Relaxed structures: Au5Ag7

One point defect at a time was put into Au5Ag7: Ag vacancy (site 2 of 5); Ag vacancy (site 4 of 5); Au interstitial. The perfect cell has 36 atoms. Its lattice was held, and the atoms relaxed.

Au5Ag7 (Pmm2), relaxed in r2SCAN:
{"group": "Pmm2", "cell": {"a": 2.931, "b": 8.796, "c": 8.083}, "sites": [["Ag", "1a", 0, 0, 0.0014], ["Ag", "1a", 0, 0, 0.4957], ["Ag", "1d", 0.5, 0.5, 0.2461], ["Ag", "2g", 0, 0.3349, 0.4998], ["Ag", "2h", 0.5, 0.1629, 0.7472], ["Au", "1d", 0.5, 0.5, 0.7478], ["Au", "2g", 0, 0.3303, 0.9962], ["Au", "2h", 0.5, 0.1704, 0.2505]]}

Au5Ag7 (Pmm2), relaxed in PBEsol:
{"group": "Pmm2", "cell": {"a": 2.896, "b": 8.684, "c": 8.005}, "sites": [["Ag", "1a", 0, 0, 0.4968], ["Ag", "1a", 0, 0, 0.9999], ["Ag", "1d", 0.5, 0.5, 0.2473], ["Ag", "2g", 0, 0.3344, 0.4994], ["Ag", "2h", 0.5, 0.1639, 0.7473], ["Au", "1d", 0.5, 0.5, 0.7475], ["Au", "2g", 0, 0.3311, 0.9969], ["Au", "2h", 0.5, 0.1691, 0.25]]}

A neutral Ag vacancy (site 2 of 5) in Au5Ag7 (Pmm2), 36-atom cell, relaxed in r2SCAN:
{"group": "Pmm2", "cell": {"a": 8.792, "b": 8.796, "c": 8.083}, "sites": [["Ag", "1a", 0, 0, 0.9998], ["Ag", "1d", 0.5, 0.5, 0.2467], ["Ag", "2e", 0.3297, 0, 0.4958], ["Ag", "2e", 0.3318, 0, 0.0013], ["Ag", "2f", 0.1661, 0.5, 0.2458], ["Ag", "2g", 0, 0.332, 0.4998], ["Ag", "2h", 0.5, 0.1624, 0.7466], ["Ag", "4i", 0.1648, 0.1613, 0.7441], ["Ag", "4i", 0.3324, 0.3341, 0.4992], ["Au", "1d", 0.5, 0.5, 0.7457], ["Au", "2f", 0.1662, 0.5, 0.7475], ["Au", "2g", 0, 0.329, 0.9963], ["Au", "2h", 0.5, 0.1696, 0.2503], ["Au", "4i", 0.1626, 0.1662, 0.2553], ["Au", "4i", 0.3334, 0.3303, 0.9964]]}

A neutral Ag vacancy (site 2 of 5) in Au5Ag7 (Pmm2), 36-atom cell, relaxed in PBEsol:
{"group": "Pmm2", "cell": {"a": 8.684, "b": 8.687, "c": 8.005}, "sites": [["Ag", "1a", 0, 0, 0.0011], ["Ag", "1d", 0.5, 0.5, 0.7523], ["Ag", "2e", 0.3315, 0, 0.5006], ["Ag", "2f", 0.1633, 0.5, 0.2533], ["Ag", "2g", 0, 0.3299, 0.5033], ["Ag", "2g", 0, 0.3319, 0.0003], ["Ag", "2h", 0.5, 0.1661, 0.7529], ["Ag", "4i", 0.1621, 0.1647, 0.2559], ["Ag", "4i", 0.3337, 0.3326, 0.501], ["Au", "1d", 0.5, 0.5, 0.2537], ["Au", "2e", 0.3298, 0, 0.0031], ["Au", "2f", 0.1684, 0.5, 0.7501], ["Au", "2h", 0.5, 0.1662, 0.2528], ["Au", "4i", 0.1655, 0.1631, 0.7455], ["Au", "4i", 0.331, 0.3332, 0.0029]]}

A neutral Ag vacancy (site 4 of 5) in Au5Ag7 (Pmm2), 36-atom cell, relaxed in r2SCAN:
35
Lattice="0 0 -8.0832 0 -8.7957 0 -8.7924 0 0" pbc="T T T"
Ag -5.863 -8.789 -8.07
Ag -2.929 -8.789 -8.07
Ag 0 -8.792 -8.075
Au -4.396 -7.282 -6.053
Ag -7.345 -4.424 -6.068
Ag -4.396 -4.395 -6.091
Ag -1.447 -4.424 -6.068
Au -7.334 -1.512 -6.053
Au -1.459 -1.512 -6.053
Au -7.355 -7.281 -6.032
Au -1.437 -7.281 -6.032
Au -4.396 -1.49 -6.043
Ag -5.87 -8.786 -4.079
Ag -2.923 -8.786 -4.079
Ag 0 -8.775 -4.079
Ag -5.898 -5.848 -4.044
Ag -2.895 -5.848 -4.044
Ag -5.87 -2.953 -4.039
Ag -2.923 -2.953 -4.039
Ag 0 -3 -4.04
Ag -7.35 -7.336 -2.077
Ag -1.443 -7.336 -2.077
Au -7.354 -4.424 -2.062
Au -1.438 -4.424 -2.062
Ag -4.396 -7.354 -2.049
Au -4.396 -4.4 -2.044
Ag -7.332 -1.43 -2.048
Ag -4.396 -1.429 -2.048
Ag -1.46 -1.43 -2.048
Au -5.868 -5.886 -0.032
Au -2.924 -5.886 -0.032
Au 0 -5.892 -0.03
Au -5.86 -2.899 -0.028
Au -2.932 -2.899 -0.028
Au 0 -2.914 -0.032

A neutral Ag vacancy (site 4 of 5) in Au5Ag7 (Pmm2), 36-atom cell, relaxed in PBEsol:
35
Lattice="0 0 -8.0048 0 -8.6841 0 -8.687 0 0" pbc="T T T"
Au -7.264 -7.2 -5.978
Au -4.344 -7.203 -5.998
Au -1.423 -7.2 -5.978
Ag -7.258 -4.367 -5.999
Ag -1.429 -4.367 -5.999
Ag -4.344 -4.341 -6.023
Au -7.245 -1.477 -5.999
Au -4.344 -1.461 -5.993
Au -1.442 -1.477 -5.999
Ag -5.798 -8.677 -4.029
Ag -2.889 -8.677 -4.029
Ag 0 -8.662 -4.031
Ag -5.824 -5.778 -4.007
Ag -2.863 -5.778 -4.007
Ag -5.798 -2.91 -4.004
Ag -2.889 -2.91 -4.004
Ag 0 -2.949 -4.005
Ag -7.261 -7.236 -2.054
Ag -1.426 -7.236 -2.054
Ag -4.344 -7.253 -2.028
Au -7.264 -4.365 -2.046
Au -1.423 -4.365 -2.046
Au -4.344 -4.345 -2.025
Ag -7.245 -1.421 -2.027
Ag -4.344 -1.421 -2.026
Ag -1.442 -1.421 -2.027
Ag -5.794 -8.678 -0.001
Ag -2.893 -8.678 -0.001
Ag 0 -8.679 -0.004
Au -5.799 -5.805 -0.026
Au -2.888 -5.805 -0.026
Au 0 -5.811 -0.024
Au -5.792 -2.872 -0.023
Au -2.895 -2.872 -0.023
Au 0 -2.885 -0.025

A neutral Au interstitial in Au5Ag7 (Pmm2), 36-atom cell, relaxed in r2SCAN:
37
Lattice="0 0 -8.0832 0 -8.7957 0 -8.7924 0 0" pbc="T T T"
Au -8.57 -3.067 -8.004
Au -3.075 -3.066 -8.002
Ag -8.536 -8.556 -7.912
Ag -3.108 -8.56 -7.912
Ag -4.473 -4.435 -6.158
Au -1.433 -7.188 -6.115
Au -7.17 -7.119 -6.113
Au -4.456 -7.127 -6.101
Ag -7.174 -4.429 -6.148
Ag -1.426 -4.407 -6.138
Au -7.225 -1.48 -6.111
Au -4.42 -1.475 -6.105
Au -1.434 -1.485 -6.146
Au -8.544 -8.551 -4.305
Ag -3.098 -8.562 -4.309
Ag -8.544 -3.132 -4.266
Ag -3.11 -3.139 -4.266
Ag -5.811 -0.001 -4.053
Ag -5.814 -5.791 -4.014
Ag -2.85 -5.836 -4.016
Ag -0.006 -5.824 -4.017
Ag -5.822 -2.865 -4.007
Ag -1.437 -1.449 -3.348
Ag -1.426 -7.526 -2.098
Ag -7.288 -7.334 -2.093
Ag -4.346 -7.338 -2.091
Au -7.294 -4.37 -2.091
Au -4.351 -4.375 -2.08
Au -1.427 -4.15 -2.118
Ag -7.475 -1.39 -2.1
Ag -4.169 -1.393 -2.096
Ag -1.425 -1.339 -0.915
Au -5.827 -5.864 -0.161
Au -2.834 -5.844 -0.17
Au -0.009 -5.841 -0.172
Au -5.825 -2.817 -0.18
Ag -5.822 -8.79 -0.112

A neutral Au interstitial in Au5Ag7 (Pmm2), 36-atom cell, relaxed in PBEsol:
37
Lattice="0 0 -8.0048 0 -8.6841 0 -8.687 0 0" pbc="T T T"
Ag -3.073 -8.452 -7.855
Ag -8.427 -8.446 -7.852
Au -8.477 -3.025 -7.912
Au -3.025 -3.02 -7.913
Au -1.414 -7.114 -6.062
Ag -7.089 -4.382 -6.087
Ag -4.42 -4.388 -6.103
Ag -1.409 -4.359 -6.07
Au -7.136 -1.441 -6.055
Au -1.414 -1.444 -6.085
Au -4.4 -7.056 -6.041
Au -7.089 -7.047 -6.048
Au -4.366 -1.436 -6.049
Ag -3.051 -8.455 -4.251
Au -8.455 -8.455 -4.246
Ag -8.438 -3.084 -4.238
Ag -3.081 -3.1 -4.243
Ag -5.743 -8.68 -4.005
Ag -2.818 -5.762 -3.984
Ag -0.002 -5.75 -3.985
Ag -5.744 -5.719 -3.977
Ag -5.754 -2.827 -3.978
Ag -1.43 -1.457 -3.309
Ag -1.408 -7.412 -2.076
Ag -7.201 -7.23 -2.076
Ag -4.294 -7.234 -2.073
Au -7.208 -4.306 -2.071
Au -4.297 -4.31 -2.061
Au -1.41 -4.107 -2.092
Ag -7.385 -1.383 -2.078
Ag -4.12 -1.386 -2.076
Ag -1.402 -1.316 -0.913
Au -5.758 -5.785 -0.158
Au -2.809 -5.766 -0.158
Au -0.002 -5.763 -0.16
Au -5.754 -2.791 -0.163
Ag -5.751 -8.676 -0.126
